Computed properties of NaHg2LaP2 (P-3m1)

This crystal was derived from NaLi2LaP2 (P-3m1) by replacing Li by Hg.

Method
Structure relaxed by r2SCAN in the program VASP. Relaxed separately: PBEsol (GPAW) and the machine-learned potential PET-OMAD-S.

Computing times, on virtual CPUs of a shared AMD EPYC server
Method | k-points | One run
r2SCAN (VASP) | 11×11×6 | not given
r2SCAN (GPAW) | 11×11×6 | 4 min on 8 CPUs
PBEsol (GPAW) | 11×11×6 | 1.9 min on 6 CPUs
r2SCAN+D3(BJ) (GPAW) | 11×11×6 | 4.2 min on 8 CPUs
M06-SX (VASP) | 6×6×3 | not given
HSE06 (VASP) | 10×10×6 | not given
PET-OMAD-S | n/a | under 1 s on 1 CPU
One run is the wall time to compute the 6-atom cell from scratch, at fixed geometry with those k-points, plus any analysis of its bands, orbitals and charges, which differs between methods. HSE06 (VASP) takes its exact exchange from every second k-point along each axis.

A machine-learned potential finds that this structure, once disturbed, distorts and gains at least 119 meV per atom. The formation energy's elemental references include orthorhombic P. The density of states is a broadened average over interpolated bands, and can be 20% or more from the value at the Fermi level itself.

Properties
Formation energy (eV/atom): r2SCAN gives −0.470, PBEsol gives −0.437, PET-OMAD-S gives −0.427
Volume per atom (Å³): r2SCAN gives 23.71, PBEsol gives 22.98, PET-OMAD-S gives 21.63
Density of states at E_F (states/eV per atom): r2SCAN gives 0.29, PBEsol gives 0.28

It has no band gap in r2SCAN. It has none in HSE06 either. VdW-DF2 in the program VASP has no result, as its relaxation didn't settle in 14 steps.

Stability
At 0 K, PET-OMAD-S finds it unstable against strain.

Structure
data_NaHg2LaP2
_symmetry_space_group_name_H-M 'P-3m1'
_symmetry_Int_Tables_number 164
_cell_length_a 4.532
_cell_length_b 4.532
_cell_length_c 7.998
_cell_angle_alpha 90
_cell_angle_beta 90
_cell_angle_gamma 120
loop_
_atom_site_label
_atom_site_fract_x
_atom_site_fract_y
_atom_site_fract_z
Hg1 0.3333 0.6667 0.2615
Na1 0 0 0
P1 0.6667 0.3333 0.245
La1 0 0 0.5